Relaxed structures: CdZn2O3

In CdZn2O3, one Zn atom in 8 (site 1 of 2) was replaced by Ga or In. All runs used one cell of 24 atoms, in which the atoms and the lattice relaxed.

Ga substituting for Zn (site 1 of 2) in CdZn2O3 (P3m1), 1 in 8, relaxed in PBE (VASP):
{"group": "P3m1", "cell": {"a": 6.719, "c": 8.488}, "sites": [["Cd", "1c", "2/3", "1/3", 0.1801], ["Cd", "3d", 0.1663, 0.3327, 0.1737], ["Ga", "1a", 0, 0, 0.822], ["O", "1a", 0, 0, 0.0411], ["O", "1b", "1/3", "2/3", 0.7456], ["O", "1c", "2/3", "1/3", 0.4471], ["O", "3d", 0.1663, 0.3326, 0.4375], ["O", "3d", 0.3165, 0.1583, 0.7508], ["O", "3d", 0.5011, 0.0022, 0.0554], ["Zn", "1b", "1/3", "2/3", 0.5083], ["Zn", "3d", 0.0055, 0.5028, 0.826], ["Zn", "3d", 0.3313, 0.1656, 0.5084]]}

In substituting for Zn (site 1 of 2) in CdZn2O3 (P3m1), 1 in 8, relaxed in PBE (VASP):
{"group": "P3m1", "cell": {"a": 6.794, "c": 8.525}, "sites": [["Cd", "1c", "2/3", "1/3", 0.1684], ["Cd", "3d", 0.1708, 0.3415, 0.179], ["In", "1a", 0, 0, 0.8247], ["O", "1a", 0, 0, 0.0683], ["O", "1b", "1/3", "2/3", 0.7483], ["O", "1c", "2/3", "1/3", 0.434], ["O", "3d", 0.0017, 0.5009, 0.0544], ["O", "3d", 0.1667, 0.3334, 0.4419], ["O", "3d", 0.3426, 0.1713, 0.7443], ["Zn", "1b", "1/3", "2/3", 0.5125], ["Zn", "3d", 0.0046, 0.5023, 0.8244], ["Zn", "3d", 0.3369, 0.1685, 0.5039]]}
